Relaxed structures: Ca2FeO3Cl

Biaxial strain was applied to Ca2FeO3Cl in the (001) plane. Positive strain is tensile. The atoms and the rest of the lattice relaxed, so that the only stress is the imposed one.

Ca2FeO3Cl (P4/nmm), spin-polarized, relaxed in r2SCAN (VASP):
{"group": "P4/nmm", "origin": 2, "cell": {"a": 3.836, "c": 13.707}, "sites": [["Ca", "2c", 0.25, 0.25, 0.0954], ["Ca", "2c", 0.25, 0.25, 0.3388], ["Cl", "2c", 0.25, 0.25, 0.5779], ["Fe", "2c", 0.25, 0.25, 0.7942], ["O", "2c", 0.25, 0.25, 0.9316], ["O", "4f", 0.25, 0.75, 0.2298]]}

Ca2FeO3Cl (P4/nmm), spin-polarized, relaxed in PBEsol (VASP):
{"group": "P4/nmm", "origin": 2, "cell": {"a": 3.775, "c": 13.664}, "sites": [["Ca", "2c", 0.25, 0.25, 0.0942], ["Ca", "2c", 0.25, 0.25, 0.3388], ["Cl", "2c", 0.25, 0.25, 0.5771], ["Fe", "2c", 0.25, 0.25, 0.7919], ["O", "2c", 0.25, 0.25, 0.9314], ["O", "4f", 0.25, 0.75, 0.2299]]}

Ca2FeO3Cl (P4/nmm), -2% biaxial strain in the (001) plane, spin-polarized, relaxed in r2SCAN (VASP):
{"group": "P4/nmm", "origin": 2, "cell": {"a": 3.759, "c": 14.079}, "sites": [["Ca", "2c", 0.25, 0.25, 0.0928], ["Ca", "2c", 0.25, 0.25, 0.3343], ["Cl", "2c", 0.25, 0.25, 0.5818], ["Fe", "2c", 0.25, 0.25, 0.7976], ["O", "2c", 0.25, 0.25, 0.9323], ["O", "4f", 0.25, 0.75, 0.2271]]}

Ca2FeO3Cl (P4/nmm), -2% biaxial strain in the (001) plane, spin-polarized, relaxed in PBEsol (VASP):
{"group": "P4/nmm", "origin": 2, "cell": {"a": 3.7, "c": 14.048}, "sites": [["Ca", "2c", 0.25, 0.25, 0.0901], ["Ca", "2c", 0.25, 0.25, 0.3334], ["Cl", "2c", 0.25, 0.25, 0.5816], ["Fe", "2c", 0.25, 0.25, 0.7928], ["O", "2c", 0.25, 0.25, 0.9313], ["O", "4f", 0.25, 0.75, 0.2267]]}

Ca2FeO3Cl (P4/nmm), -1% biaxial strain in the (001) plane, spin-polarized, relaxed in r2SCAN (VASP):
{"group": "P4/nmm", "origin": 2, "cell": {"a": 3.797, "c": 13.888}, "sites": [["Ca", "2c", 0.25, 0.25, 0.0941], ["Ca", "2c", 0.25, 0.25, 0.3365], ["Cl", "2c", 0.25, 0.25, 0.5798], ["Fe", "2c", 0.25, 0.25, 0.7959], ["O", "2c", 0.25, 0.25, 0.932], ["O", "4f", 0.25, 0.75, 0.2283]]}

Ca2FeO3Cl (P4/nmm), -1% biaxial strain in the (001) plane, spin-polarized, relaxed in PBEsol (VASP):
{"group": "P4/nmm", "origin": 2, "cell": {"a": 3.737, "c": 13.85}, "sites": [["Ca", "2c", 0.25, 0.25, 0.0922], ["Ca", "2c", 0.25, 0.25, 0.3359], ["Cl", "2c", 0.25, 0.25, 0.5794], ["Fe", "2c", 0.25, 0.25, 0.7925], ["O", "2c", 0.25, 0.25, 0.9314], ["O", "4f", 0.25, 0.75, 0.2281]]}

Ca2FeO3Cl (P4/nmm), +1% biaxial strain in the (001) plane, spin-polarized, relaxed in r2SCAN (VASP):
{"group": "P4/nmm", "origin": 2, "cell": {"a": 3.874, "c": 13.551}, "sites": [["Ca", "2c", 0.25, 0.25, 0.0966], ["Ca", "2c", 0.25, 0.25, 0.3405], ["Cl", "2c", 0.25, 0.25, 0.5764], ["Fe", "2c", 0.25, 0.25, 0.7927], ["O", "2c", 0.25, 0.25, 0.9313], ["O", "4f", 0.25, 0.75, 0.2308]]}

Ca2FeO3Cl (P4/nmm), +1% biaxial strain in the (001) plane, spin-polarized, relaxed in PBEsol (VASP):
{"group": "P4/nmm", "origin": 2, "cell": {"a": 3.813, "c": 13.51}, "sites": [["Ca", "2c", 0.25, 0.25, 0.0954], ["Ca", "2c", 0.25, 0.25, 0.3402], ["Cl", "2c", 0.25, 0.25, 0.5759], ["Fe", "2c", 0.25, 0.25, 0.7909], ["O", "2c", 0.25, 0.25, 0.9312], ["O", "4f", 0.25, 0.75, 0.2305]]}

Ca2FeO3Cl (P4/nmm), +2% biaxial strain in the (001) plane, spin-polarized, relaxed in r2SCAN (VASP):
{"group": "P4/nmm", "origin": 2, "cell": {"a": 3.913, "c": 13.426}, "sites": [["Ca", "2c", 0.25, 0.25, 0.0976], ["Ca", "2c", 0.25, 0.25, 0.3417], ["Cl", "2c", 0.25, 0.25, 0.5755], ["Fe", "2c", 0.25, 0.25, 0.792], ["O", "2c", 0.25, 0.25, 0.9313], ["O", "4f", 0.25, 0.75, 0.2315]]}

Ca2FeO3Cl (P4/nmm), +2% biaxial strain in the (001) plane, spin-polarized, relaxed in PBEsol (VASP):
{"group": "P4/nmm", "origin": 2, "cell": {"a": 3.851, "c": 13.372}, "sites": [["Ca", "2c", 0.25, 0.25, 0.0965], ["Ca", "2c", 0.25, 0.25, 0.3414], ["Cl", "2c", 0.25, 0.25, 0.5748], ["Fe", "2c", 0.25, 0.25, 0.7899], ["O", "2c", 0.25, 0.25, 0.9311], ["O", "4f", 0.25, 0.75, 0.2312]]}

Ca2FeO3Cl (P4/nmm), +2% biaxial strain in the (001) plane, other dimensions held, spin-polarized, relaxed in r2SCAN (VASP):
{"group": "P4/nmm", "origin": 2, "cell": {"a": 3.913, "c": 13.705}, "sites": [["Ca", "2c", 0.25, 0.25, 0.0959], ["Ca", "2c", 0.25, 0.25, 0.3365], ["Cl", "2c", 0.25, 0.25, 0.5801], ["Fe", "2c", 0.25, 0.25, 0.7955], ["O", "2c", 0.25, 0.25, 0.9323], ["O", "4f", 0.25, 0.75, 0.2279]]}

Ca2FeO3Cl (P4/nmm), +2% biaxial strain in the (001) plane, other dimensions held, spin-polarized, relaxed in PBEsol (VASP):
{"group": "P4/nmm", "origin": 2, "cell": {"a": 3.851, "c": 13.664}, "sites": [["Ca", "2c", 0.25, 0.25, 0.0946], ["Ca", "2c", 0.25, 0.25, 0.3359], ["Cl", "2c", 0.25, 0.25, 0.5799], ["Fe", "2c", 0.25, 0.25, 0.7933], ["O", "2c", 0.25, 0.25, 0.9319], ["O", "4f", 0.25, 0.75, 0.2276]]}
